Relaxed structures: Na3Sb

In Na3Sb, every Na atom was replaced by Li, K, In or Hg. Each began in the structure of Na3Sb, and the atoms and the lattice relaxed within its symmetry.

In3Sb (Fm-3m), unstable to distortion according to a learned potential, relaxed in PBEsol (VASP):
{"group": "Fm-3m", "cell": {"a": 7.472}, "sites": [["In", "4b", 0, 0, 0.5], ["In", "8c", 0.25, 0.25, 0.25], ["Sb", "4a", 0, 0, 0]]}

Hg3Sb (Fm-3m), unstable to distortion according to a learned potential, relaxed in PBEsol (VASP):
{"group": "Fm-3m", "cell": {"a": 7.276}, "sites": [["Hg", "4b", 0, 0, 0.5], ["Hg", "8c", 0.25, 0.25, 0.25], ["Sb", "4a", 0, 0, 0]]}
